Crystal record: CoCuGeSi (Pmn21)

The starting structure is that of NiSi (Pnma), with half of the Si replaced by Ge and Ni replaced by equal parts of Co and Cu in one ordered arrangement.

PBE: plane-wave DFT (Quantum ESPRESSO), gave the structure
SevenNet-0: machine-learned potential, relaxed for itself

Computing times, on virtual CPUs of a shared server
Method | k-points | One run
PBE (Quantum ESPRESSO) | 12×7×6 | 2.1 min on 8 CPUs
SevenNet-0 | n/a | under 1 s on 1 CPU
One run is the wall time to compute the 8-atom cell from scratch, at fixed geometry with those k-points, plus any analysis of its bands, orbitals and charges, which differs between methods.

The density of states is a broadened average over interpolated bands, and can be 20% or more from the value at the Fermi level itself. The properties listed below are for a state with no moment on Co.

The crystal is orthorhombic (Pmn21). Its primitive cell in fractional coordinates:
a, b, c = 3.279, 5.572, 5.827 Å; α, β, γ = 90°, 90°, 90°
Si 0 0.9183 0.4203
Si 0.5 0.0817 0.9203
Co 0 0.2302 0.6863
Co 0.5 0.7698 0.1863
Cu 0.5 0.2186 0.3175
Cu 0 0.7814 0.8175
Ge 0.5 0.5501 0.5759
Ge 0 0.4499 0.0759

At 0 K, SevenNet-0 finds no imaginary vibration in a supercell of 16 atoms.

Method | Formation energy (eV/atom) | Volume per atom (Å³) | Bulk modulus (GPa) | Density of states at E_F (states/eV per atom)
PBE | −0.125 | 13.31 | n/a | 0.37
SevenNet-0 | −0.160 | 13.26 | 147 | n/a

It has no band gap in PBE.